Relaxed structures: MgCd4Se2Te3

One point defect at a time was put into MgCd4Se2Te3: Te-on-Cd antisite (site 4 of 4); Se-on-Te antisite (next to 3 Cd and 1 Mg). The perfect cell has 30 atoms. Its lattice was held, and the atoms relaxed.

MgCd4Se2Te3 (Cm), relaxed in PBEsol:
{"group": "Cm", "cell": {"a": 14.796, "b": 4.47, "c": 10.921, "beta": 119.71}, "sites": [["Cd", "2a", 0.1112, 0.5, 0.4172], ["Cd", "2a", 0.2054, 0, 0.8009], ["Cd", "2a", 0.2983, 0.5, 0.1824], ["Cd", "2a", 0.3934, 0, 0.5968], ["Mg", "2a", 0.4897, 0.5, 0.0021], ["Se", "2a", 0.2022, 0, 0.5565], ["Se", "2a", 0.2981, 0.5, 0.9403], ["Te", "2a", 0.0014, 0, 0.7553], ["Te", "2a", 0.0989, 0.5, 0.1525], ["Te", "2a", 0.4012, 0, 0.3461]]}

MgCd4Se2Te3 (Cm), relaxed in r2SCAN:
{"group": "Cm", "cell": {"a": 14.917, "b": 4.51, "c": 11.021, "beta": 119.76}, "sites": [["Cd", "2a", 0.1111, 0.5, 0.4168], ["Cd", "2a", 0.206, 0, 0.8013], ["Cd", "2a", 0.2976, 0.5, 0.1818], ["Cd", "2a", 0.3936, 0, 0.5973], ["Mg", "2a", 0.4899, 0.5, 0.0018], ["Se", "2a", 0.2021, 0, 0.5565], ["Se", "2a", 0.2997, 0.5, 0.941], ["Te", "2a", 0.0018, 0, 0.7566], ["Te", "2a", 0.0974, 0.5, 0.1509], ["Te", "2a", 0.4008, 0, 0.3461]]}

MgCd4Se2Te3 (Cm), relaxed in r2SCAN+D3(BJ)-ATM:
{"group": "Cm", "cell": {"a": 14.851, "b": 4.49, "c": 10.97, "beta": 119.78}, "sites": [["Cd", "2a", 0.1113, 0.5, 0.417], ["Cd", "2a", 0.206, 0, 0.8014], ["Cd", "2a", 0.2974, 0.5, 0.1814], ["Cd", "2a", 0.3936, 0, 0.5972], ["Mg", "2a", 0.4899, 0.5, 0.0019], ["Se", "2a", 0.2021, 0, 0.5565], ["Se", "2a", 0.2997, 0.5, 0.9407], ["Te", "2a", 0.0019, 0, 0.7569], ["Te", "2a", 0.0973, 0.5, 0.1509], ["Te", "2a", 0.4008, 0, 0.346]]}

A neutral Te-on-Cd antisite (site 4 of 4) in MgCd4Se2Te3 (Cm), 30-atom cell, relaxed in HSE06:
30
Lattice="-7.4657 -6.7665 0.0126 -7.4657 6.7665 0.0126 5.4458 0 -9.5926" pbc="T T T"
Te -1.321 -4.525 -8.193
Te -1.428 0 -8.212
Te -1.321 4.525 -8.193
Cd 1.304 0 -8.015
Cd -5.972 -2.304 -7.846
Cd -5.972 2.304 -7.846
Te -5.383 -4.579 -6.339
Te -5.383 4.579 -6.339
Te -5.452 0 -6.182
Cd -2.64 -4.632 -5.711
Cd -2.64 4.632 -5.711
Te -2.98 0 -4.798
Se -2.027 -2.538 -4.16
Se -9.507 0 -4.224
Se -2.027 2.538 -4.16
Cd -6.834 -4.508 -3.939
Cd -6.834 4.508 -3.939
Cd -6.903 0 -3.722
Te -6.081 -2.306 -2.369
Te 1.336 0 -2.418
Te -6.081 2.306 -2.369
Cd -10.805 0 -1.886
Cd -3.311 -2.292 -1.83
Cd -3.311 2.292 -1.83
Se -2.612 0 -0.608
Se -10.097 -2.217 -0.529
Se -10.097 2.217 -0.529
Mg -7.558 -2.209 -0.011
Mg -0.111 0 -0.038
Mg -7.558 2.209 -0.011

A neutral Te-on-Cd antisite (site 4 of 4) in MgCd4Se2Te3 (Cm), 30-atom cell, relaxed in PBEsol:
30
Lattice="-7.3981 -6.7053 0.0128 -7.3981 6.7053 0.0128 5.3969 0 -9.4944" pbc="T T T"
Te -1.295 -4.473 -8.1
Te -1.295 4.473 -8.1
Te -1.442 0 -8.027
Cd 1.277 0 -7.953
Cd -5.907 -2.281 -7.766
Cd -5.907 2.281 -7.766
Te -5.324 -4.55 -6.291
Te -5.324 4.55 -6.291
Te -5.422 0 -6.137
Cd -2.611 -4.594 -5.653
Cd -2.611 4.594 -5.653
Te -2.958 0 -4.71
Se -9.428 0 -4.175
Se -1.989 -2.533 -4.104
Se -1.989 2.533 -4.104
Cd -6.758 -4.467 -3.915
Cd -6.758 4.467 -3.915
Cd -6.844 0 -3.704
Te -6.024 -2.281 -2.358
Te 1.319 0 -2.405
Te -6.024 2.281 -2.358
Cd -10.724 0 -1.866
Cd -3.288 -2.268 -1.814
Cd -3.288 2.268 -1.814
Se -2.603 0 -0.612
Se -10.016 -2.195 -0.537
Se -10.016 2.195 -0.537
Mg -7.488 -2.167 -0.003
Mg -0.114 0 -0.025
Mg -7.488 2.167 -0.003

A neutral Te-on-Cd antisite (site 4 of 4) in MgCd4Se2Te3 (Cm), 30-atom cell, relaxed in r2SCAN:
30
Lattice="-7.4587 -6.7648 0.0178 -7.4587 6.7648 0.0178 5.4474 0 -9.5802" pbc="T T T"
Te -1.313 -4.521 -8.179
Te -1.433 0 -8.181
Te -1.313 4.521 -8.179
Cd 1.298 0 -8.016
Cd -5.958 -2.302 -7.833
Cd -5.958 2.302 -7.833
Te -5.37 -4.582 -6.334
Te -5.37 4.582 -6.334
Te -5.449 0 -6.177
Cd -2.631 -4.637 -5.699
Cd -2.631 4.637 -5.699
Te -2.973 0 -4.762
Se -9.495 0 -4.205
Se -2.015 -2.556 -4.139
Se -2.015 2.556 -4.139
Cd -6.822 -4.506 -3.938
Cd -6.822 4.506 -3.938
Cd -6.89 0 -3.714
Te -6.075 -2.307 -2.359
Te 1.333 0 -2.42
Te -6.075 2.307 -2.359
Cd -10.799 0 -1.875
Cd -3.31 -2.287 -1.818
Cd -3.31 2.287 -1.818
Se -2.603 0 -0.604
Se -10.086 -2.215 -0.526
Se -10.086 2.215 -0.526
Mg -7.555 -2.207 -0.003
Mg -0.108 0 -0.036
Mg -7.555 2.207 -0.003

A neutral Se-on-Te antisite (next to 3 Cd and 1 Mg) in MgCd4Se2Te3 (Cm), 30-atom cell, relaxed in HSE06:
30
Lattice="-7.4657 -6.7665 0.0126 -7.4657 6.7665 0.0126 5.4458 0 -9.5926" pbc="T T T"
Mg -2.202 -2.271 -9.571
Mg 5.264 0.016 -9.583
Te -1.398 0.013 -8.179
Te -1.398 4.498 -8.179
Te -1.36 -4.511 -8.14
Cd -6.051 -2.238 -7.801
Cd 1.414 -0.018 -7.814
Cd -5.984 2.256 -7.835
Te -5.4 -4.511 -6.243
Te -5.383 0.014 -6.217
Te -5.383 4.497 -6.217
Cd -2.634 -4.511 -5.596
Cd -2.611 0.001 -5.606
Cd -2.611 4.51 -5.606
Se -2 -2.265 -4.244
Se -9.466 0.009 -4.232
Se -2.067 2.256 -4.226
Cd -6.886 -4.511 -3.826
Cd -6.83 0.098 -3.771
Cd -6.83 4.413 -3.771
Te -6.119 -2.232 -2.323
Se -6.116 2.256 -2.329
Te -6.119 6.744 -2.323
Cd -3.306 -2.257 -1.903
Cd -10.772 0.002 -1.89
Cd -3.436 2.256 -1.907
Se -2.711 0.017 -0.556
Se -10.086 2.256 -0.563
Se -10.176 -2.272 -0.543
Mg -7.524 2.256 -0.129

A neutral Se-on-Te antisite (next to 3 Cd and 1 Mg) in MgCd4Se2Te3 (Cm), 30-atom cell, relaxed in PBEsol:
30
Lattice="-7.3981 -6.7053 0.0128 -7.3981 6.7053 0.0128 5.3969 0 -9.4944" pbc="T T T"
Mg -2.191 -2.253 -9.466
Mg 5.207 0.018 -9.478
Te -1.378 0.014 -8.078
Te -1.378 4.456 -8.078
Te -1.332 -4.47 -8.034
Cd -5.917 2.235 -7.754
Cd -5.992 -2.216 -7.72
Cd 1.406 -0.019 -7.733
Te -5.344 -4.47 -6.183
Te -5.325 0.013 -6.155
Te -5.325 4.457 -6.155
Cd -2.608 -4.47 -5.527
Cd -2.583 0 -5.536
Cd -2.583 4.47 -5.536
Se -1.98 -2.244 -4.197
Se -9.379 0.008 -4.184
Se -2.046 2.235 -4.178
Cd -6.821 -4.47 -3.796
Cd -6.766 0.095 -3.742
Cd -6.766 4.375 -3.742
Te -6.064 -2.213 -2.309
Se -6.057 2.235 -2.325
Te -6.064 6.683 -2.309
Cd -3.285 -2.237 -1.886
Cd -10.683 0.002 -1.873
Cd -3.414 2.235 -1.892
Se -2.707 0.017 -0.56
Se -10.009 2.235 -0.566
Se -10.105 -2.252 -0.547
Mg -7.455 2.235 -0.132

A neutral Se-on-Te antisite (next to 3 Cd and 1 Mg) in MgCd4Se2Te3 (Cm), 30-atom cell, relaxed in r2SCAN:
30
Lattice="-7.4587 -6.7648 0.0178 -7.4587 6.7648 0.0178 5.4474 0 -9.5802" pbc="T T T"
Mg -2.197 -2.272 -9.551
Mg 5.261 0.017 -9.569
Te -1.394 0.014 -8.163
Te -1.394 4.496 -8.163
Te -1.353 -4.51 -8.122
Cd -6.041 -2.235 -7.788
Cd 1.418 -0.02 -7.806
Cd -5.969 2.255 -7.825
Te -5.389 -4.51 -6.232
Te -5.37 0.015 -6.204
Te -5.37 4.495 -6.204
Cd -2.625 -4.51 -5.578
Cd -2.598 0 -5.587
Cd -2.598 4.51 -5.587
Se -1.994 -2.264 -4.233
Se -9.453 0.009 -4.215
Se -2.064 2.255 -4.212
Cd -6.876 -4.51 -3.82
Cd -6.818 0.101 -3.763
Cd -6.818 4.409 -3.763
Te -6.113 -2.231 -2.315
Se -6.111 2.255 -2.318
Te -6.113 6.741 -2.315
Cd -3.305 -2.256 -1.897
Cd -10.763 0.001 -1.88
Cd -3.437 2.255 -1.9
Se -2.709 0.017 -0.558
Se -10.074 2.255 -0.562
Se -10.167 -2.272 -0.54
Mg -7.517 2.255 -0.125

A neutral Se-on-Te antisite (next to 3 Cd and 1 Mg) in MgCd4Se2Te3 (Cm), 30-atom cell, relaxed in r2SCAN+D3(BJ)-ATM:
30
Lattice="-7.4253 -6.7347 0.019 -7.4253 6.7347 0.019 5.4246 0 -9.535" pbc="T T T"
Mg -2.187 -2.262 -9.503
Mg 5.238 0.017 -9.522
Te -1.345 -4.49 -8.081
Te -1.388 0.014 -8.124
Te -1.388 4.476 -8.124
Cd -6.013 -2.224 -7.751
Cd 1.412 -0.021 -7.77
Cd -5.94 2.245 -7.79
Te -5.364 -4.49 -6.203
Te -5.344 0.015 -6.173
Te -5.344 4.475 -6.173
Cd -2.583 0 -5.558
Cd -2.583 4.49 -5.558
Cd -2.612 -4.49 -5.549
Se -1.984 -2.254 -4.212
Se -9.41 0.009 -4.193
Se -2.055 2.245 -4.19
Cd -6.845 -4.49 -3.801
Cd -6.786 0.101 -3.744
Cd -6.786 4.389 -3.744
Te -6.086 -2.221 -2.301
Se -6.083 2.245 -2.304
Te -6.086 6.711 -2.301
Cd -3.291 -2.246 -1.887
Cd -10.716 0.001 -1.868
Cd -3.424 2.245 -1.889
Se -2.696 0.018 -0.557
Se -10.027 2.245 -0.561
Se -10.121 -2.263 -0.538
Mg -7.484 2.245 -0.123
